Computed properties of MgZr3Sc3Sn (Pm)

MgZr3Sc3Sn was modelled from MgZr6Sn (P-6m2) by replacing 50% of the Zr by Sc in an ordered pattern.

How was it computed?
Our DFT code relaxed the cell in r2SCAN, with our DFT code's soft PAW datasets, plane waves to 500 eV, Gaussian smearing of 0.1 eV. A copy was also relaxed with the hybrid HSE06 (our DFT code) and PBEsol (our DFT code).

Computing times, on virtual CPUs of a shared AMD EPYC server
Method | k-points | One run
r2SCAN (our DFT code) | 7×7×8 | 2.7 min on 2 CPUs
PBEsol (our DFT code) | 7×7×8 | 2.3 min on 1 CPU
rSCAN (VASP) | 7×7×8 | not given
SCAN+rVV10 (VASP) | 7×7×8 | not given
HISS (our DFT code) | 6×6×7 | 1.9 min on 8 CPUs
HSE06 (our DFT code) | 6×6×7 | 2.1 min on 6 CPUs
One run is the wall time to compute the 8-atom cell from scratch, at fixed geometry with those k-points, plus any analysis of its bands, orbitals and charges, which differs between methods.

HSE06 tends to make a metal's bands too wide and its moments too large, so a GGA is often nearer to measurement. The density of states is a broadened average over interpolated bands, and can be 20% or more from the value at the Fermi level itself.

What does the calculation predict?
Property | r2SCAN | HSE06 | PBEsol
Formation energy (eV/atom) | −0.192 | −0.176 | −0.199
Volume per atom (Å³) | 22.77 | 22.86 | 21.91
Bulk modulus (GPa) | 76 | n/a | 79
Density of states within 0.4 eV of E_F (states/eV per atom) | 1.18 | 0.94 | 1.24
Shear modulus (GPa) | 40 | n/a | 40
Debye temperature from elasticity (K) | 331 | n/a | 330

It has no band gap in r2SCAN, and the states at the Fermi level are mainly Zr d and Sc d. It has none in HISS or HSE06 either.

What is known of its stability?
At 0 K, PBEsol finds no imaginary vibration at the zone centre. Its r2SCAN energy of mixing from MgZr6Sn and MgSc6Sn in the P-6m2 structure is +31 meV/atom.

Where are the atoms?
The crystal is monoclinic (Pm). Its primitive cell in POSCAR format:
MgZr3Sc3Sn
1.0
6.3761 -0.0398 0
-3.2222 5.5268 0
0 0 5.1876
Mg Sc Zr Sn
1 3 3 1
Direct
0.9977 0.0002 0
0.4966 0.5085 0
0.8371 0.1671 0.5
0.334 0.1619 0.5
0.9981 0.5048 0
0.493 0.9893 0
0.8406 0.6695 0.5
0.3362 0.6653 0.5